Relaxed structures: SrSiO3

In SrSiO3, one Sr atom in 8 was replaced by Gd or Pb. All runs used one cell of 40 atoms, in which the atoms and the lattice relaxed.

SrSiO3 (Pm-3m), relaxed in PBEsol+U (VASP):
{"group": "Pm-3m", "cell": {"a": 3.658}, "sites": [["O", "3c", 0, 0.5, 0.5], ["Si", "1b", 0.5, 0.5, 0.5], ["Sr", "1a", 0, 0, 0]]}

Gd substituting for Sr in SrSiO3 (Pm-3m), 1 in 8, spin-polarized, relaxed in PBEsol (our DFT code):
{"group": "Pm-3m", "cell": {"a": 7.337}, "sites": [["Gd", "1a", 0, 0, 0], ["O", "12i", 0, 0.2464, 0.2464], ["O", "12j", 0.2493, 0.2493, 0.5], ["Si", "8g", 0.2504, 0.2504, 0.2504], ["Sr", "1b", 0.5, 0.5, 0.5], ["Sr", "3c", 0, 0.5, 0.5], ["Sr", "3d", 0, 0, 0.5]]}

Gd substituting for Sr in SrSiO3 (Pm-3m), 1 in 8, spin-polarized, relaxed in PBEsol+U (VASP):
{"group": "Pm-3m", "cell": {"a": 7.362}, "sites": [["Gd", "1a", 0, 0, 0], ["O", "12i", 0, 0.2449, 0.2449], ["O", "12j", 0.2491, 0.2491, 0.5], ["Si", "8g", 0.2506, 0.2506, 0.2506], ["Sr", "1b", 0.5, 0.5, 0.5], ["Sr", "3c", 0, 0.5, 0.5], ["Sr", "3d", 0, 0, 0.5]]}

Gd substituting for Sr in SrSiO3 (Pm-3m), 1 in 8, spin-polarized, relaxed in r2SCAN (VASP):
{"group": "Pm-3m", "cell": {"a": 7.362}, "sites": [["Gd", "1a", 0, 0, 0], ["O", "12i", 0, 0.246, 0.246], ["O", "12j", 0.2493, 0.2493, 0.5], ["Si", "8g", 0.2505, 0.2505, 0.2505], ["Sr", "1b", 0.5, 0.5, 0.5], ["Sr", "3c", 0, 0.5, 0.5], ["Sr", "3d", 0, 0, 0.5]]}

Pb substituting for Sr in SrSiO3 (Pm-3m), 1 in 8, relaxed in PBEsol (our DFT code):
{"group": "Pm-3m", "cell": {"a": 7.318}, "sites": [["O", "12i", 0, 0.2523, 0.2523], ["O", "12j", 0.2506, 0.2506, 0.5], ["Pb", "1a", 0, 0, 0], ["Si", "8g", 0.2509, 0.2509, 0.2509], ["Sr", "1b", 0.5, 0.5, 0.5], ["Sr", "3c", 0, 0.5, 0.5], ["Sr", "3d", 0, 0, 0.5]]}

Pb substituting for Sr in SrSiO3 (Pm-3m), 1 in 8, relaxed in PBEsol+U (VASP):
{"group": "Pm-3m", "cell": {"a": 7.326}, "sites": [["O", "12i", 0, 0.2518, 0.2518], ["O", "12j", 0.2504, 0.2504, 0.5], ["Pb", "1a", 0, 0, 0], ["Si", "8g", 0.2506, 0.2506, 0.2506], ["Sr", "1b", 0.5, 0.5, 0.5], ["Sr", "3c", 0, 0.5, 0.5], ["Sr", "3d", 0, 0, 0.5]]}

Pb substituting for Sr in SrSiO3 (Pm-3m), 1 in 8, relaxed in r2SCAN (VASP):
{"group": "Pm-3m", "cell": {"a": 7.338}, "sites": [["O", "12i", 0, 0.2521, 0.2521], ["O", "12j", 0.2506, 0.2506, 0.5], ["Pb", "1a", 0, 0, 0], ["Si", "8g", 0.2509, 0.2509, 0.2509], ["Sr", "1b", 0.5, 0.5, 0.5], ["Sr", "3c", 0, 0.5, 0.5], ["Sr", "3d", 0, 0, 0.5]]}

Pb substituting for Sr in SrSiO3 (Pm-3m), 1 in 8, relaxed in HSE06 (our DFT code):
{"group": "Pm-3m", "cell": {"a": 7.312}, "sites": [["O", "12i", 0, 0.2521, 0.2521], ["O", "12j", 0.2506, 0.2506, 0.5], ["Pb", "1a", 0, 0, 0], ["Si", "8g", 0.2509, 0.2509, 0.2509], ["Sr", "1b", 0.5, 0.5, 0.5], ["Sr", "3c", 0, 0.5, 0.5], ["Sr", "3d", 0, 0, 0.5]]}
